Pt4In3Sn (I4/mmm)

This crystal was derived from Pt4Zn3Ga (I4/mmm) by replacing Zn by In, then replacing Ga by Sn.

How was it computed?
The DFT code relaxed the cell in PBEsol, with the DFT code's soft PAW datasets, plane waves to 420 eV, Gaussian smearing of 0.1 eV. A copy was also relaxed with the hybrid HSE06, the machine-learned potential PET-OMAD-S and r2SCAN.

Computing times, on virtual CPUs of a shared AMD EPYC server
Method | k-points | One run
PBEsol | 9×9×9 | 56 s on 1 CPU
r2SCAN | 9×9×9 | 74 s on 1 CPU
HSE06 | 7×7×7 | 44 s on 8 CPUs
PET-OMAD-S | n/a | under 1 s on 1 CPU
One run is the wall time to compute the 8-atom cell from scratch, at fixed geometry with those k-points, plus any analysis of its bands, orbitals and charges, which differs between methods.

HSE06 tends to make a metal's bands too wide and its moments too large, so a GGA is often nearer to measurement. The density of states is a broadened average over interpolated bands, and can be 20% or more from the value at the Fermi level itself. A review of the runs doubts the shear modulus and bulk modulus from PET-OMAD-S, as this method may have relaxed the cell to another structure than the given one.

What does the calculation predict?
Formation energy (eV/atom): PBEsol gives −0.350, HSE06 gives −0.511, PET-OMAD-S gives −0.336, r2SCAN gives −0.391
Volume per atom (Å³): PBEsol gives 17.66, HSE06 gives 17.84, PET-OMAD-S gives 17.66, r2SCAN gives 17.91
Bulk modulus (GPa): PBEsol gives 156, PET-OMAD-S gives 144, r2SCAN gives 152
Density of states at E_F (states/eV per atom): PBEsol gives 0.38, HSE06 gives 0.25, r2SCAN gives 0.34
Shear modulus (GPa): PBEsol gives 15, PET-OMAD-S gives 22, r2SCAN gives 12
Debye temperature from elasticity (K): PBEsol gives 134, PET-OMAD-S gives 160, r2SCAN gives 116

It has no band gap in PBEsol. It has none in HSE06 either.

What is known of its stability?
At 0 K, PBEsol finds no imaginary vibration at the zone centre, though PET-OMAD-S finds it unstable, with imaginary vibration in a supercell of 64 atoms (down to 32i cm⁻¹).

Where are the atoms?
The crystal is tetragonal (I4/mmm). Its primitive cell in extended XYZ format, in Å:
8
Lattice="2.3271 2.3271 6.5229 2.3271 -2.3271 6.5229 4.6542 0 0" pbc="T T T"
In 0 0 0
In 4.654 0 3.251
In 4.654 0 9.795
Sn 4.654 0 6.523
Pt 6.981 0 8.156
Pt 2.327 0 4.89
Pt 2.327 0 1.633
Pt 6.981 0 11.413